Relaxed structures: ZrSe3

In ZrSe3, a fraction x of the Zr atoms was replaced by Ti. Every composition used one cell of 8 atoms with 2 of these sites, and the atoms and the lattice relaxed.

ZrTiSe6 (Pm), relaxed in LDA (CP2K):
{"group": "Pm", "cell": {"a": 5.233, "b": 3.554, "c": 9.176, "beta": 96.27}, "sites": [["Se", "1a", 0.2593, 0, 0.5458], ["Se", "1a", 0.4087, 0, 0.1704], ["Se", "1a", 0.9603, 0, 0.1764], ["Se", "1b", 0.0557, 0.5, 0.8328], ["Se", "1b", 0.5786, 0.5, 0.8372], ["Se", "1b", 0.7371, 0.5, 0.4377], ["Ti", "1b", 0.2186, 0.5, 0.3365], ["Zr", "1a", 0.7817, 0, 0.6633]]}

TiSe3 (P21/m), relaxed in HSE06+D3(BJ) (our DFT code):
{"group": "P2_1/m", "cell": {"a": 5.172, "b": 3.484, "c": 8.947, "beta": 97.51}, "sites": [["Se", "2e", 0.0529, 0.75, 0.8262], ["Se", "2e", 0.2627, 0.25, 0.5512], ["Se", "2e", 0.3931, 0.25, 0.1633], ["Ti", "2e", 0.2144, 0.75, 0.3392]]}
